Crystal record: AuNiIn8 (C222)

This crystal was modelled from AuCuIn8 (C2; itself made from AuSn4 by substitution) by replacing Cu by Ni.

PBE: plane-wave DFT (GPAW), gave the structure
MACE-MPA-0: machine-learned potential, relaxed for itself

Computing times, on virtual CPUs of a shared server
Method | k-points | One run
PBE (GPAW) | 5×5×5 | 3.3 min on 6 CPUs
rSCAN (VASP) | 5×5×5 | not given
MACE-MPA-0 | n/a | under 1 s on 1 CPU
One run is the wall time to compute the 10-atom cell from scratch, at fixed geometry with those k-points, plus any analysis of its bands, orbitals and charges, which differs between methods.

The density of states is a broadened average over interpolated bands, and can be 20% or more from the value at the Fermi level itself. The properties listed below are for a state with no moment on Ni. A review of the runs doubts the density of states from PBE (GPAW), PBEsol (SIESTA) and rSCAN (VASP), as the k-mesh, or the interpolation on it, may be too coarse.

Formation energy (eV/atom): PBE gives −0.086, MACE-MPA-0 gives −0.079
Volume per atom (Å³): PBE gives 24.37, MACE-MPA-0 gives 24.37
Bulk modulus (GPa): MACE-MPA-0 gives 42
Density of states at E_F (states/eV per atom): PBE gives 0.46
Highest phonon at Γ (cm⁻¹): MACE-MPA-0 gives 152

It has no band gap in PBE.

At 0 K, local-orbital PBEsol in the program SIESTA finds no imaginary vibration at the zone centre.

data_AuNiIn8
_symmetry_space_group_name_H-M 'C222'
_symmetry_Int_Tables_number 21
_cell_length_a 6.418
_cell_length_b 11.826
_cell_length_c 6.421
_cell_angle_alpha 90
_cell_angle_beta 90
_cell_angle_gamma 90
loop_
_atom_site_label
_atom_site_fract_x
_atom_site_fract_y
_atom_site_fract_z
Ni1 0 0.5 0.5
In1 0.3357 0.1303 0.1878
In2 0.1895 0.1256 0.6648
Au1 0 0 0